Relaxed structures: CrSeBr

Sheets with different numbers of (0001) layers were taken from layered CrSeBr, stacked as in the bulk. Each sheet stands free in vacuum, and its atoms and in-plane lattice relaxed.

CrSeBr (P3m1), spin-polarized, relaxed in LDA (our DFT code):
{"group": "P3m1", "cell": {"a": 3.519, "c": 5.933}, "sites": [["Br", "1c", "2/3", "1/3", 0.7374], ["Cr", "1a", 0, 0, 0.0013], ["Se", "1b", "1/3", "2/3", 0.2217]]}

A sheet of CrSeBr (P3m1), 1 layer, spin-polarized, relaxed in rVV10 (VASP):
3
Lattice="3.6444 0 0 -1.8222 3.1562 0 0 0 15.9548" pbc="T T F"
Se 0 2.104 6.489
Cr 0 0 7.838
Br 1.822 1.052 9.471

A sheet of CrSeBr (P3m1), 1 layer, spin-polarized, relaxed in LDA (our DFT code):
3
Lattice="3.5067 0 0 -1.7533 3.0369 0 0 0 15.9548" pbc="T T F"
Se 0 2.025 6.533
Cr 0 0 7.842
Br 1.753 1.012 9.422

A sheet of CrSeBr (P3m1), 1 layer, spin-polarized, relaxed in r2SCAN+rVV10 (our DFT code):
3
Lattice="3.6002 0 0 -1.8001 3.1179 0 0 0 15.9548" pbc="T T F"
Se 0 2.079 6.506
Cr 0 0 7.845
Br 1.8 1.039 9.445

A sheet of CrSeBr (P3m1), 2 layers, spin-polarized, relaxed in rVV10 (VASP):
6
Lattice="3.6479 0 0 -1.8239 3.1591 0 0 0 22.0567" pbc="T T F"
Se 0 2.106 6.462
Cr 0 0 7.811
Br 1.824 1.053 9.438
Se 0 2.106 12.621
Cr 0 0 13.968
Br 1.824 1.053 15.6

A sheet of CrSeBr (P3m1), 2 layers, spin-polarized, relaxed in LDA (our DFT code):
6
Lattice="3.5117 0 0 -1.7559 3.0413 0 0 0 22.0567" pbc="T T F"
Se 0 2.028 6.615
Cr 0 0 7.924
Br 1.756 1.014 9.498
Se 0 2.028 12.556
Cr 0 0 13.864
Br 1.756 1.014 15.443

A sheet of CrSeBr (P3m1), 2 layers, spin-polarized, relaxed in r2SCAN+rVV10 (our DFT code):
6
Lattice="3.6019 0 0 -1.8009 3.1193 0 0 0 22.0567" pbc="T T F"
Se 0 2.08 6.462
Cr 0 0 7.801
Br 1.801 1.04 9.398
Se 0 2.08 12.655
Cr 0 0 13.993
Br 1.801 1.04 15.592

A sheet of CrSeBr (P3m1), 3 layers, spin-polarized, relaxed in rVV10 (VASP):
9
Lattice="3.6498 0 0 -1.8249 3.1609 0 0 0 28.1586" pbc="T T F"
Se 0 2.107 6.458
Cr 0 0 7.806
Br 1.825 1.054 9.431
Se 0 2.107 12.594
Cr 0 0 13.941
Br 1.825 1.054 15.566
Se 0 2.107 18.73
Cr 0 0 20.076
Br 1.825 1.054 21.707

A sheet of CrSeBr (P3m1), 3 layers, spin-polarized, relaxed in LDA (our DFT code):
9
Lattice="3.5135 0 0 -1.7567 3.0427 0 0 0 28.1586" pbc="T T F"
Se 0 2.028 6.698
Cr 0 0 8.006
Br 1.757 1.014 9.58
Se 0 2.028 12.636
Cr 0 0 13.945
Br 1.757 1.014 15.52
Se 0 2.028 18.577
Cr 0 0 19.885
Br 1.757 1.014 21.462

A sheet of CrSeBr (P3m1), 3 layers, spin-polarized, relaxed in r2SCAN+rVV10 (our DFT code):
9
Lattice="3.6025 0 0 -1.8012 3.1198 0 0 0 28.1586" pbc="T T F"
Se 0 2.08 6.425
Cr 0 0 7.764
Br 1.801 1.04 9.36
Se 0 2.08 12.61
Cr 0 0 13.948
Br 1.801 1.04 15.544
Se 0 2.08 18.794
Cr 0 0 20.132
Br 1.801 1.04 21.732
